Relaxed structures: MgWSe4

In MgWSe4, every Mg atom was replaced by Mn, Fe, Zn or Cd. Each began in the structure of MgWSe4, and the atoms and the lattice relaxed within its symmetry.

MgWSe4 (P2/c), relaxed in PBEsol (VASP):
{"group": "P2/c", "cell": {"a": 5.827, "b": 7.592, "c": 6.264, "beta": 90.3}, "sites": [["Mg", "2e", 0, 0.1748, 0.75], ["Se", "4g", 0.2368, 0.1206, 0.109], ["Se", "4g", 0.2697, 0.4116, 0.5684], ["W", "2f", 0.5, 0.3284, 0.25]]}

CdWSe4 (P2/c), held on the lattice of MgWSe4, relaxed in PBEsol (VASP):
{"group": "P2/c", "cell": {"a": 5.827, "b": 7.592, "c": 6.264, "beta": 90.3}, "sites": [["Cd", "2e", 0, 0.1866, 0.75], ["Se", "4g", 0.2423, 0.1173, 0.1091], ["Se", "4g", 0.2676, 0.4211, 0.5602], ["W", "2f", 0.5, 0.3267, 0.25]]}
